Relaxed structures: Mg7In2Ga

One point defect at a time was put into Mg7In2Ga: Mg vacancy (next to 3 Ga, 3 In and 8 Mg); In vacancy (8-fold site). The perfect cell has 40 atoms. Its lattice was held, and the atoms relaxed.

Mg7In2Ga (P3m1), relaxed in SOGGA (VASP):
{"group": "P3m1", "cell": {"a": 4.796, "c": 11.529}, "sites": [["Ga", "1c", "2/3", "1/3", 0.9005], ["In", "1a", 0, 0, 0.2424], ["In", "1b", "1/3", "2/3", 0.5885], ["Mg", "1a", 0, 0, 0.001], ["Mg", "1a", 0, 0, 0.4851], ["Mg", "1a", 0, 0, 0.7475], ["Mg", "1b", "1/3", "2/3", 0.3221], ["Mg", "1b", "1/3", "2/3", 0.862], ["Mg", "1c", "2/3", "1/3", 0.1541], ["Mg", "1c", "2/3", "1/3", 0.6482]]}

A neutral Mg vacancy (next to 3 Ga, 3 In and 8 Mg) in Mg7In2Ga (P3m1), 40-atom cell, relaxed in r2SCAN (our DFT code):
{"group": "P3m1", "cell": {"a": 9.616, "c": 11.624}, "sites": [["Ga", "1c", "2/3", "1/3", 0.8996], ["Ga", "3d", 0.1683, 0.3366, 0.9087], ["In", "1a", 0, 0, 0.2396], ["In", "1b", "1/3", "2/3", 0.5984], ["In", "3d", 0.001, 0.5005, 0.2419], ["In", "3d", 0.3375, 0.1687, 0.5801], ["Mg", "1a", 0, 0, 0.4897], ["Mg", "1a", 0, 0, 0.9891], ["Mg", "1b", "1/3", "2/3", 0.3253], ["Mg", "1b", "1/3", "2/3", 0.8714], ["Mg", "1c", "2/3", "1/3", 0.1553], ["Mg", "1c", "2/3", "1/3", 0.6512], ["Mg", "3d", 0.0036, 0.5018, 0.4851], ["Mg", "3d", 0.0076, 0.5038, 0.7449], ["Mg", "3d", 0.1526, 0.3052, 0.6659], ["Mg", "3d", 0.1673, 0.3347, 0.153], ["Mg", "3d", 0.3218, 0.1609, 0.8456], ["Mg", "3d", 0.3339, 0.167, 0.3215], ["Mg", "3d", 0.5033, 0.0066, 0.9994]]}

A neutral Mg vacancy (next to 3 Ga, 3 In and 8 Mg) in Mg7In2Ga (P3m1), 40-atom cell, relaxed in PBEsol (our DFT code):
{"group": "P3m1", "cell": {"a": 9.61, "c": 11.56}, "sites": [["Ga", "1a", 0, 0, 0.8989], ["Ga", "3d", 0.5017, 0.0034, 0.9064], ["In", "1b", "1/3", "2/3", 0.2375], ["In", "1c", "2/3", "1/3", 0.6023], ["In", "3d", 0.1639, 0.3278, 0.5793], ["In", "3d", 0.3352, 0.1676, 0.2421], ["Mg", "1a", 0, 0, 0.1567], ["Mg", "1a", 0, 0, 0.6518], ["Mg", "1b", "1/3", "2/3", 0.4888], ["Mg", "1b", "1/3", "2/3", 0.9856], ["Mg", "1c", "2/3", "1/3", 0.3267], ["Mg", "1c", "2/3", "1/3", 0.8848], ["Mg", "3d", 0.0312, 0.5156, 0.6635], ["Mg", "3d", 0.1667, 0.3334, 0.3206], ["Mg", "3d", 0.1719, 0.3438, 0.8466], ["Mg", "3d", 0.3216, 0.1608, 0.9993], ["Mg", "3d", 0.339, 0.1695, 0.4861], ["Mg", "3d", 0.346, 0.173, 0.7464], ["Mg", "3d", 0.5008, 0.0017, 0.1515]]}

A neutral Mg vacancy (next to 3 Ga, 3 In and 8 Mg) in Mg7In2Ga (P3m1), 40-atom cell, relaxed in SOGGA (VASP):
{"group": "P3m1", "cell": {"a": 9.593, "c": 11.529}, "sites": [["Ga", "1a", 0, 0, 0.8975], ["Ga", "3d", 0.5019, 0.0038, 0.9059], ["In", "1b", "1/3", "2/3", 0.2372], ["In", "1c", "2/3", "1/3", 0.6039], ["In", "3d", 0.1638, 0.3276, 0.5793], ["In", "3d", 0.3354, 0.1677, 0.2423], ["Mg", "1a", 0, 0, 0.1568], ["Mg", "1a", 0, 0, 0.6504], ["Mg", "1b", "1/3", "2/3", 0.4887], ["Mg", "1b", "1/3", "2/3", 0.9851], ["Mg", "1c", "2/3", "1/3", 0.3272], ["Mg", "1c", "2/3", "1/3", 0.8869], ["Mg", "3d", 0.031, 0.5155, 0.6629], ["Mg", "3d", 0.1667, 0.3335, 0.3207], ["Mg", "3d", 0.1721, 0.3441, 0.8467], ["Mg", "3d", 0.3207, 0.1603, 0.9995], ["Mg", "3d", 0.34, 0.17, 0.4864], ["Mg", "3d", 0.3456, 0.1728, 0.7468], ["Mg", "3d", 0.5009, 0.0018, 0.151]]}

A neutral In vacancy (8-fold site) in Mg7In2Ga (P3m1), 40-atom cell, relaxed in r2SCAN (our DFT code):
{"group": "P3m1", "cell": {"a": 9.616, "c": 11.624}, "sites": [["Ga", "1c", "2/3", "1/3", 0.8949], ["Ga", "3d", 0.1651, 0.3303, 0.9092], ["In", "1b", "1/3", "2/3", 0.5893], ["In", "3d", 0.327, 0.1635, 0.5826], ["In", "3d", 0.5006, 0.0011, 0.2421], ["Mg", "1a", 0, 0, 0.0159], ["Mg", "1a", 0, 0, 0.4732], ["Mg", "1a", 0, 0, 0.7491], ["Mg", "1b", "1/3", "2/3", 0.3234], ["Mg", "1b", "1/3", "2/3", 0.8575], ["Mg", "1c", "2/3", "1/3", 0.1519], ["Mg", "1c", "2/3", "1/3", 0.635], ["Mg", "3d", 0.0007, 0.5003, 0.0001], ["Mg", "3d", 0.0022, 0.5011, 0.4845], ["Mg", "3d", 0.1665, 0.3329, 0.659], ["Mg", "3d", 0.1716, 0.3432, 0.1533], ["Mg", "3d", 0.3286, 0.1643, 0.8591], ["Mg", "3d", 0.3349, 0.1674, 0.3216], ["Mg", "3d", 0.5044, 0.0089, 0.746]]}

A neutral In vacancy (8-fold site) in Mg7In2Ga (P3m1), 40-atom cell, relaxed in PBEsol (our DFT code):
{"group": "P3m1", "cell": {"a": 9.61, "c": 11.56}, "sites": [["Ga", "1c", "2/3", "1/3", 0.8928], ["Ga", "3d", 0.1652, 0.3305, 0.9071], ["In", "1b", "1/3", "2/3", 0.5905], ["In", "3d", 0.3272, 0.1636, 0.5831], ["In", "3d", 0.501, 0.0021, 0.2424], ["Mg", "1a", 0, 0, 0.0222], ["Mg", "1a", 0, 0, 0.471], ["Mg", "1a", 0, 0, 0.7518], ["Mg", "1b", "1/3", "2/3", 0.3237], ["Mg", "1b", "1/3", "2/3", 0.8613], ["Mg", "1c", "2/3", "1/3", 0.1508], ["Mg", "1c", "2/3", "1/3", 0.6319], ["Mg", "3d", 0.0012, 0.5006, 0.0005], ["Mg", "3d", 0.0016, 0.5008, 0.4845], ["Mg", "3d", 0.1661, 0.3322, 0.6553], ["Mg", "3d", 0.1709, 0.3418, 0.1533], ["Mg", "3d", 0.3279, 0.164, 0.3192], ["Mg", "3d", 0.3291, 0.1645, 0.8639], ["Mg", "3d", 0.5042, 0.0084, 0.7464]]}

A neutral In vacancy (8-fold site) in Mg7In2Ga (P3m1), 40-atom cell, relaxed in SOGGA (VASP):
{"group": "P3m1", "cell": {"a": 9.593, "c": 11.529}, "sites": [["Ga", "1a", 0, 0, 0.8905], ["Ga", "3d", 0.0024, 0.5012, 0.9065], ["In", "1c", "2/3", "1/3", 0.5903], ["In", "3d", 0.1698, 0.3397, 0.584], ["In", "3d", 0.3303, 0.1652, 0.2425], ["Mg", "1a", 0, 0, 0.1485], ["Mg", "1a", 0, 0, 0.6281], ["Mg", "1b", "1/3", "2/3", 0.0235], ["Mg", "1b", "1/3", "2/3", 0.4717], ["Mg", "1b", "1/3", "2/3", 0.7525], ["Mg", "1c", "2/3", "1/3", 0.3232], ["Mg", "1c", "2/3", "1/3", 0.8595], ["Mg", "3d", 0.0005, 0.5003, 0.6552], ["Mg", "3d", 0.1689, 0.3378, 0.8661], ["Mg", "3d", 0.1703, 0.3407, 0.3188], ["Mg", "3d", 0.3227, 0.1614, 0.7465], ["Mg", "3d", 0.3358, 0.1679, 0.4845], ["Mg", "3d", 0.3361, 0.168, 0.0004], ["Mg", "3d", 0.5038, 0.0077, 0.1537]]}
